Relaxed structures: Sb4AsTe7

The amount of Cl in Sb4AsTe7 was varied, by putting it in place of one Te atom (site 4 of 4) in cells of 48 and 12 atoms. In each cell the atoms and the lattice relaxed.

Sb4AsTe7 (P-3m1), relaxed in HSE06+D3(BJ):
{"group": "P-3m1", "cell": {"a": 4.255, "c": 22.285}, "sites": [["As", "1a", 0, 0, 0], ["Sb", "2d", "1/3", "2/3", 0.1539], ["Sb", "2d", "1/3", "2/3", 0.4142], ["Te", "1b", 0, 0, 0.5], ["Te", "2c", 0, 0, 0.2276], ["Te", "2d", "1/3", "2/3", 0.661], ["Te", "2d", "1/3", "2/3", 0.9309]]}

Cl substituting for Te (site 4 of 4) in Sb4AsTe7 (P-3m1), 3.57% Cl, relaxed in r2SCAN+D3(BJ):
{"group": "P3m1", "cell": {"a": 8.659, "c": 23.208}, "sites": [["As", "1b", "1/3", "2/3", 0.0076], ["As", "3d", 0.3495, 0.1747, 0.0005], ["Cl", "1a", 0, 0, 0.9176], ["Sb", "1a", 0, 0, 0.1528], ["Sb", "1a", 0, 0, 0.4154], ["Sb", "1c", "2/3", "1/3", 0.5835], ["Sb", "1c", "2/3", "1/3", 0.8504], ["Sb", "3d", 0.0001, 0.5, 0.4153], ["Sb", "3d", 0.0042, 0.5021, 0.1505], ["Sb", "3d", 0.1652, 0.3305, 0.85], ["Sb", "3d", 0.1667, 0.3334, 0.5831], ["Te", "1a", 0, 0, 0.6553], ["Te", "1b", "1/3", "2/3", 0.2218], ["Te", "1b", "1/3", "2/3", 0.4995], ["Te", "1b", "1/3", "2/3", 0.7828], ["Te", "1c", "2/3", "1/3", 0.0661], ["Te", "1c", "2/3", "1/3", 0.3431], ["Te", "3d", 0.0003, 0.5001, 0.6555], ["Te", "3d", 0.1656, 0.3313, 0.0686], ["Te", "3d", 0.1665, 0.333, 0.3431], ["Te", "3d", 0.3323, 0.1662, 0.7788], ["Te", "3d", 0.3335, 0.1667, 0.4994], ["Te", "3d", 0.3353, 0.1677, 0.2214], ["Te", "3d", 0.5023, 0.0047, 0.9351]]}

Cl substituting for Te (site 4 of 4) in Sb4AsTe7 (P-3m1), 3.57% Cl, relaxed in rVV10:
{"group": "P3m1", "cell": {"a": 8.893, "c": 23.098}, "sites": [["As", "1b", "1/3", "2/3", 0.0014], ["As", "3d", 0.3456, 0.1728, 0.0024], ["Cl", "1a", 0, 0, 0.9196], ["Sb", "1a", 0, 0, 0.1554], ["Sb", "1a", 0, 0, 0.4138], ["Sb", "1c", "2/3", "1/3", 0.5854], ["Sb", "1c", "2/3", "1/3", 0.844], ["Sb", "3d", 0.0039, 0.5019, 0.1566], ["Sb", "3d", 0.1655, 0.3309, 0.8459], ["Sb", "3d", 0.1668, 0.3336, 0.5854], ["Sb", "3d", 0.5001, 0.0001, 0.4138], ["Te", "1a", 0, 0, 0.6585], ["Te", "1b", "1/3", "2/3", 0.228], ["Te", "1b", "1/3", "2/3", 0.4994], ["Te", "1b", "1/3", "2/3", 0.7775], ["Te", "1c", "2/3", "1/3", 0.066], ["Te", "1c", "2/3", "1/3", 0.3404], ["Te", "3d", 0.0005, 0.5002, 0.6586], ["Te", "3d", 0.1653, 0.3306, 0.0687], ["Te", "3d", 0.1664, 0.3327, 0.3404], ["Te", "3d", 0.3323, 0.1661, 0.7731], ["Te", "3d", 0.3336, 0.1668, 0.4995], ["Te", "3d", 0.3343, 0.1671, 0.2268], ["Te", "3d", 0.5012, 0.0023, 0.9324]]}

Cl substituting for Te (site 4 of 4) in Sb4AsTe7 (P-3m1), 3.57% Cl, relaxed in HSE06+D3(BJ):
{"group": "P3m1", "cell": {"a": 8.537, "c": 22.147}, "sites": [["As", "1b", "1/3", "2/3", 0.0035], ["As", "3d", 0.3452, 0.1726, 0.0017], ["Cl", "1a", 0, 0, 0.9198], ["Sb", "1a", 0, 0, 0.1543], ["Sb", "1a", 0, 0, 0.4133], ["Sb", "1c", "2/3", "1/3", 0.5855], ["Sb", "1c", "2/3", "1/3", 0.8467], ["Sb", "3d", 0.0034, 0.5017, 0.1533], ["Sb", "3d", 0.1653, 0.3306, 0.8483], ["Sb", "3d", 0.1669, 0.3338, 0.5852], ["Sb", "3d", 0.5001, 0.0002, 0.4132], ["Te", "1a", 0, 0, 0.6603], ["Te", "1b", "1/3", "2/3", 0.2274], ["Te", "1b", "1/3", "2/3", 0.4991], ["Te", "1b", "1/3", "2/3", 0.7782], ["Te", "1c", "2/3", "1/3", 0.0668], ["Te", "1c", "2/3", "1/3", 0.3379], ["Te", "3d", 0.0007, 0.5004, 0.6606], ["Te", "3d", 0.1652, 0.3303, 0.0694], ["Te", "3d", 0.1663, 0.3327, 0.3379], ["Te", "3d", 0.3326, 0.1663, 0.773], ["Te", "3d", 0.3338, 0.1669, 0.4995], ["Te", "3d", 0.3355, 0.1677, 0.227], ["Te", "3d", 0.5013, 0.0027, 0.9335]]}

Cl substituting for Te (site 4 of 4) in Sb4AsTe7 (P-3m1), 14.3% Cl, relaxed in r2SCAN+D3(BJ):
12
Lattice="4.3782 0 0 -2.1891 3.7916 0 0 0 22.701" pbc="T T T"
As 0 0 0.373
Te 2.189 1.264 1.454
Sb 0 2.528 3.468
Te 0 0 5.015
Te 2.189 1.264 7.697
Sb 0 2.528 9.36
Te 0 0 11.267
Sb 2.189 1.264 13.205
Te 0 2.528 14.838
Te 0 0 17.818
Sb 2.189 1.264 19.417
Cl 0 2.528 20.943

Cl substituting for Te (site 4 of 4) in Sb4AsTe7 (P-3m1), 14.3% Cl, relaxed in rVV10:
12
Lattice="4.4856 0 0 -2.2428 3.8847 0 0 0 22.4907" pbc="T T T"
As 0 0 0.183
Te 2.243 1.295 1.359
Sb 0 2.59 3.496
Te 0 0 5.053
Te 2.243 1.295 7.584
Sb 0 2.59 9.268
Te 0 0 11.209
Sb 2.243 1.295 13.186
Te 0 2.59 14.837
Te 0 0 17.574
Sb 2.243 1.295 19.177
Cl 0 2.59 20.772

Cl substituting for Te (site 4 of 4) in Sb4AsTe7 (P-3m1), 14.3% Cl, relaxed in HSE06+D3(BJ):
12
Lattice="4.3256 0 0 -2.1628 3.7461 0 0 0 21.5968" pbc="T T T"
As 0 0 0.289
Te 2.163 1.249 1.37
Sb 0 2.497 3.311
Te 0 0 4.852
Te 2.163 1.249 7.229
Sb 0 2.497 8.874
Te 0 0 10.735
Sb 2.163 1.249 12.63
Te 0 2.497 14.242
Te 0 0 16.861
Sb 2.163 1.249 18.449
Cl 0 2.497 19.94
